Orthorhombic Ba2ZrSTe3 from first principles

This crystal was modelled from Ba2ZrSSe3 (Immm) by replacing Se by Te.

Method
HSE06: hybrid DFT (VASP), gave the structure
r2SCAN: meta-GGA DFT (VASP), relaxed for itself
PET-OMat-S: machine-learned potential, relaxed for itself

Computing times, on virtual CPUs of a shared Intel Xeon server
Method | k-points | One run
HSE06 (VASP) | 3×3×3 | 5.6 min on 8 CPUs
r2SCAN (VASP) | 5×5×5 | 3.4 min on 2 CPUs
MS0 (VASP) | 5×5×5 | 4.1 min on 2 CPUs
MN12-SX (VASP) | 3×3×3 | 4.2 min on 8 CPUs
PET-OMat-S | n/a | under 1 s on 1 CPU
One run is the wall time to compute the 7-atom cell from scratch, at fixed geometry with those k-points, plus any analysis of its bands, orbitals and charges, which differs between methods. Semilocal runs correct the energies, forces and stresses of HSE06 (VASP) for a coarse k-mesh, and a single run's time leaves them out.

A machine-learned potential finds that this structure, once disturbed, distorts and gains at least 16 meV per atom. Spin-orbit coupling is left out of the properties listed below, though the crystal holds Te. The formation energy's elemental references include the S8 molecule. The HSE06 k-mesh is coarse, which can put its gap about 0.05 eV off.

Structure
{"space_group": "Immm (No. 71)", "abc_angstrom": [4.95, 5.592, 17.798], "angles": [90, 90, 90], "sites": [["S", "2b", 0.5, 0, 0], ["Te", "2d", 0, 0.5, 0], ["Te", "4i", 0, 0, 0.1654], ["Zr", "2a", 0, 0, 0], ["Ba", "4i", 0, 0, 0.3589]]}

Properties
Property | Method and value
Band gap (eV) | HSE06 gives 0.74, r2SCAN gives 0.46
Formation energy (eV/atom) | HSE06 gives −1.714, r2SCAN gives −1.783, PET-OMat-S gives −1.497
Volume per atom (Å³) | HSE06 gives 35.19, r2SCAN gives 35.63, PET-OMat-S gives 35.92
Bulk modulus (GPa) | PET-OMat-S gives 39

In HSE06 the gap is direct; the valence edge is mainly Te p; the conduction edge is mainly Zr d. PBEsol in the program VASP disagrees on the band gap, giving 0.03 eV. Local-orbital PBEsol in the program SIESTA disagrees on the band gap, giving 0.10 eV. mBJ in the program VASP has no result, as it failed a test of convergence.

Stability
At 0 K, PET-OMat-S finds it unstable, with imaginary vibration at the zone centre (down to 48i cm⁻¹).